Relaxed structures: CaMg2Sb2

In CaMg2Sb2, every Sb atom was replaced by As or Bi. Each began in the structure of CaMg2Sb2, and the atoms and the lattice relaxed within its symmetry.

CaMg2Sb2 (P-3m1), relaxed in WC (SIESTA):
{"group": "P-3m1", "cell": {"a": 4.654, "c": 7.466}, "sites": [["Ca", "1a", 0, 0, 0], ["Mg", "2d", "1/3", "2/3", 0.6316], ["Sb", "2d", "1/3", "2/3", 0.2401]]}

CaMg2As2 (P-3m1), relaxed in PBEsol+D3(BJ) (GPAW):
{"group": "P-3m1", "cell": {"a": 4.284, "c": 6.914}, "sites": [["As", "2d", "1/3", "2/3", 0.2447], ["Ca", "1a", 0, 0, 0], ["Mg", "2d", "1/3", "2/3", 0.6348]]}

CaMg2As2 (P-3m1), relaxed in WC (SIESTA):
{"group": "P-3m1", "cell": {"a": 4.354, "c": 7.04}, "sites": [["As", "2d", "1/3", "2/3", 0.2449], ["Ca", "1a", 0, 0, 0], ["Mg", "2d", "1/3", "2/3", 0.6349]]}

CaMg2Bi2 (P-3m1), relaxed in PBEsol (VASP):
{"group": "P-3m1", "cell": {"a": 4.734, "c": 7.598}, "sites": [["Bi", "2d", "1/3", "2/3", 0.2375], ["Ca", "1a", 0, 0, 0], ["Mg", "2d", "1/3", "2/3", 0.6288]]}

CaMg2Bi2 (P-3m1), relaxed in PBEsol+D3(BJ) (GPAW):
{"group": "P-3m1", "cell": {"a": 4.663, "c": 7.446}, "sites": [["Bi", "2d", "1/3", "2/3", 0.2353], ["Ca", "1a", 0, 0, 0], ["Mg", "2d", "1/3", "2/3", 0.6291]]}

CaMg2Bi2 (P-3m1), relaxed in WC (SIESTA):
{"group": "P-3m1", "cell": {"a": 4.752, "c": 7.61}, "sites": [["Bi", "2d", "1/3", "2/3", 0.2354], ["Ca", "1a", 0, 0, 0], ["Mg", "2d", "1/3", "2/3", 0.6288]]}

CaMg2As2 (P-3m1), held on the lattice of CaMg2Sb2, relaxed in PBEsol (VASP):
{"group": "P-3m1", "cell": {"a": 4.643, "c": 7.464}, "sites": [["As", "2d", "1/3", "2/3", 0.2563], ["Ca", "1a", 0, 0, 0], ["Mg", "2d", "1/3", "2/3", 0.6328]]}

CaMg2As2 (P-3m1), held on the lattice of CaMg2Sb2, relaxed in PBEsol+D3(BJ) (GPAW):
{"group": "P-3m1", "cell": {"a": 4.57, "c": 7.307}, "sites": [["As", "2d", "1/3", "2/3", 0.2531], ["Ca", "1a", 0, 0, 0], ["Mg", "2d", "1/3", "2/3", 0.634]]}

CaMg2As2 (P-3m1), held on the lattice of CaMg2Sb2, relaxed in WC (SIESTA):
{"group": "P-3m1", "cell": {"a": 4.654, "c": 7.466}, "sites": [["As", "2d", "1/3", "2/3", 0.2535], ["Ca", "1a", 0, 0, 0], ["Mg", "2d", "1/3", "2/3", 0.6331]]}
